Relaxed structures: LaCu2

Films of LaCu2 with (11-20) faces were cut to different thicknesses. Each has the bulk's composition, and bare surfaces. The in-plane lattice was held at the bulk's, and all atoms relaxed.

LaCu2 (P6/mmm), relaxed in PBEsol (Quantum ESPRESSO):
{"group": "P6/mmm", "cell": {"a": 4.261, "c": 3.768}, "sites": [["Cu", "2d", "1/3", "2/3", 0.5], ["La", "1a", 0, 0, 0]]}

The (11-20) surface of LaCu2 (P6/mmm), 4.3 Å film, relaxed in PBEsol (Quantum ESPRESSO):
6
Lattice="7.3833 0 0 0 3.772 0 0 0 15.1348" pbc="T T F"
Cu 1.21 1.886 6.513
Cu 6.173 1.886 6.513
La 3.692 0 6.737
La 0 0 8.398
Cu 2.482 1.886 8.621
Cu 4.902 1.886 8.621

The (11-20) surface of LaCu2 (P6/mmm), 6.4 Å film, relaxed in PBEsol (Quantum ESPRESSO):
9
Lattice="7.3833 0 0 0 3.772 0 0 0 17.2696" pbc="T T F"
La 3.692 0 6.637
Cu 1.203 1.886 6.57
Cu 6.18 1.886 6.57
La 0 0 8.635
Cu 2.484 1.886 8.635
Cu 4.899 1.886 8.635
La 3.692 0 10.633
Cu 1.203 1.886 10.7
Cu 6.18 1.886 10.7

The (11-20) surface of LaCu2 (P6/mmm), 8.5 Å film, relaxed in PBEsol (Quantum ESPRESSO):
12
Lattice="7.3833 0 0 0 3.772 0 0 0 19.4044" pbc="T T F"
La 3.692 0 6.65
Cu 1.212 1.886 6.555
Cu 6.172 1.886 6.555
La 0 0 8.614
Cu 2.473 1.886 8.631
Cu 4.91 1.886 8.631
La 3.692 0 10.79
Cu 1.218 1.886 10.773
Cu 6.165 1.886 10.773
La 0 0 12.755
Cu 2.48 1.886 12.85
Cu 4.903 1.886 12.85

The (11-20) surface of LaCu2 (P6/mmm), 10.7 Å film, relaxed in PBEsol (Quantum ESPRESSO):
15
Lattice="7.3833 0 0 0 3.772 0 0 0 21.5392" pbc="T T F"
Cu 1.211 1.886 6.558
Cu 6.173 1.886 6.558
La 3.692 0 6.662
La 0 0 8.633
Cu 2.47 1.886 8.625
Cu 4.913 1.886 8.625
La 3.692 0 10.77
Cu 1.229 1.886 10.77
Cu 6.155 1.886 10.77
La 0 0 12.906
Cu 2.47 1.886 12.914
Cu 4.913 1.886 12.914
La 3.692 0 14.877
Cu 1.211 1.886 14.981
Cu 6.173 1.886 14.981
